Relaxed structures: HfTaC2

The amount of W in HfTaC2 was varied, by putting it in place of one Ta atom in cells of 28 and 16 atoms. In each cell the atoms and the lattice relaxed.

W substituting for Ta in HfTaC2 (R-3m), 14.3% W, relaxed in PBE (VASP):
{"group": "R-3", "cell": {"a": 8.491, "c": 15.797}, "sites": [["C", "6c", 0, 0, 0.2531], ["C", "18f", 0.0468, 0.8103, 0.9198], ["C", "18f", 0.0472, 0.8089, 0.4135], ["Hf", "3b", 0, 0, 0.5], ["Hf", "18f", 0.0467, 0.8089, 0.1667], ["Ta", "18f", 0.0485, 0.8091, 0.6667], ["W", "3a", 0, 0, 0]]}

W substituting for Ta in HfTaC2 (R-3m), 25% W, relaxed in PBE (VASP):
{"group": "R-3m", "cell": {"a": 6.409, "c": 15.776}, "sites": [["C", "6c", 0, 0, 0.253], ["C", "18h", 0.0018, 0.5009, 0.7466], ["Hf", "3b", 0, 0, 0.5], ["Hf", "9d", 0, 0.5, 0.5], ["Ta", "9e", 0, 0.5, 0], ["W", "3a", 0, 0, 0]]}
